Relaxed structures: Fe11Si5

In Fe11Si5, one Fe atom in 22 (next to 3 Fe and 5 Si) was replaced by Cu, Ru or Os. All runs used one cell of 32 atoms, in which the atoms and the lattice relaxed.

Cu substituting for Fe (next to 3 Fe and 5 Si) in Fe11Si5 (Pm-3m), 1 in 22, spin-polarized, relaxed in PBEsol:
{"group": "R3m", "cell": {"a": 7.801, "c": 19.151}, "sites": [["Cu", "3a", 0, 0, 0.8758], ["Fe", "3a", 0, 0, 0.1251], ["Fe", "3a", 0, 0, 0.3761], ["Fe", "3a", 0, 0, 0.6237], ["Fe", "9b", 0.0007, 0.5003, 0.1257], ["Fe", "9b", 0.0018, 0.5009, 0.9999], ["Fe", "9b", 0.0079, 0.5039, 0.6247], ["Fe", "9b", 0.1684, 0.3368, 0.7076], ["Fe", "9b", 0.1686, 0.3372, 0.8328], ["Fe", "9b", 0.1686, 0.3373, 0.2081], ["Si", "3a", 0, 0, 0.0044], ["Si", "3a", 0, 0, 0.2506], ["Si", "3a", 0, 0, 0.4994], ["Si", "3a", 0, 0, 0.747], ["Si", "9b", 0.007, 0.5035, 0.2505], ["Si", "9b", 0.1671, 0.3342, 0.0834]]}

Ru substituting for Fe (next to 3 Fe and 5 Si) in Fe11Si5 (Pm-3m), 1 in 22, spin-polarized, relaxed in r2SCAN (doubtful):
{"group": "R3m", "cell": {"a": 7.967, "c": 19.36}, "sites": [["Fe", "3a", 0, 0, 0.3776], ["Fe", "3a", 0, 0, 0.6235], ["Fe", "3a", 0, 0, 0.8776], ["Fe", "9b", 0.0049, 0.5024, 0.0008], ["Fe", "9b", 0.0055, 0.5028, 0.1257], ["Fe", "9b", 0.0058, 0.5029, 0.6259], ["Fe", "9b", 0.0095, 0.5048, 0.5014], ["Fe", "9b", 0.1681, 0.3361, 0.7065], ["Fe", "9b", 0.169, 0.3381, 0.2071], ["Ru", "3a", 0, 0, 0.1231], ["Si", "3a", 0, 0, 0.2515], ["Si", "3a", 0, 0, 0.5006], ["Si", "3a", 0, 0, 0.7491], ["Si", "3a", 0, 0, 0.9979], ["Si", "9b", 0.0025, 0.5013, 0.2496], ["Si", "9b", 0.1684, 0.3367, 0.0828]]}

Ru substituting for Fe (next to 3 Fe and 5 Si) in Fe11Si5 (Pm-3m), 1 in 22, spin-polarized, relaxed in PBEsol:
{"group": "R3m", "cell": {"a": 7.818, "c": 19.137}, "sites": [["Fe", "3a", 0, 0, 0.376], ["Fe", "3a", 0, 0, 0.624], ["Fe", "3a", 0, 0, 0.8768], ["Fe", "9b", 0.0027, 0.5014, 0.6254], ["Fe", "9b", 0.0035, 0.5018, 0.1253], ["Fe", "9b", 0.0093, 0.5047, 0.5011], ["Fe", "9b", 0.1669, 0.3339, 0.3331], ["Fe", "9b", 0.1674, 0.3349, 0.7077], ["Fe", "9b", 0.1685, 0.3371, 0.2079], ["Ru", "3a", 0, 0, 0.1239], ["Si", "3a", 0, 0, 0.2524], ["Si", "3a", 0, 0, 0.5004], ["Si", "3a", 0, 0, 0.7494], ["Si", "3a", 0, 0, 0.9979], ["Si", "9b", 0.0022, 0.5011, 0.2502], ["Si", "9b", 0.17, 0.3399, 0.0824]]}

Os substituting for Fe (next to 3 Fe and 5 Si) in Fe11Si5 (Pm-3m), 1 in 22, spin-polarized, relaxed in r2SCAN (doubtful):
{"group": "R3m", "cell": {"a": 7.976, "c": 19.375}, "sites": [["Fe", "3a", 0, 0, 0.3776], ["Fe", "3a", 0, 0, 0.6234], ["Fe", "3a", 0, 0, 0.8773], ["Fe", "9b", 0.0049, 0.5025, 0.0008], ["Fe", "9b", 0.0052, 0.5026, 0.1258], ["Fe", "9b", 0.0057, 0.5029, 0.6259], ["Fe", "9b", 0.0099, 0.5049, 0.5015], ["Fe", "9b", 0.1683, 0.3366, 0.7065], ["Fe", "9b", 0.169, 0.338, 0.2072], ["Os", "3a", 0, 0, 0.1233], ["Si", "3a", 0, 0, 0.2521], ["Si", "3a", 0, 0, 0.5005], ["Si", "3a", 0, 0, 0.7494], ["Si", "3a", 0, 0, 0.997], ["Si", "9b", 0.0018, 0.5009, 0.2495], ["Si", "9b", 0.1691, 0.3383, 0.0827]]}

Os substituting for Fe (next to 3 Fe and 5 Si) in Fe11Si5 (Pm-3m), 1 in 22, spin-polarized, relaxed in PBEsol:
{"group": "R3m", "cell": {"a": 7.825, "c": 19.152}, "sites": [["Fe", "3a", 0, 0, 0.376], ["Fe", "3a", 0, 0, 0.624], ["Fe", "3a", 0, 0, 0.877], ["Fe", "9b", 0.0026, 0.5013, 0.6253], ["Fe", "9b", 0.0034, 0.5017, 0.1253], ["Fe", "9b", 0.0102, 0.5051, 0.5012], ["Fe", "9b", 0.1672, 0.3345, 0.333], ["Fe", "9b", 0.1678, 0.3355, 0.7078], ["Fe", "9b", 0.1684, 0.3369, 0.2077], ["Os", "3a", 0, 0, 0.1244], ["Si", "3a", 0, 0, 0.2532], ["Si", "3a", 0, 0, 0.5005], ["Si", "3a", 0, 0, 0.7495], ["Si", "3a", 0, 0, 0.9975], ["Si", "9b", 0.0024, 0.5012, 0.2502], ["Si", "9b", 0.1709, 0.3418, 0.0821]]}
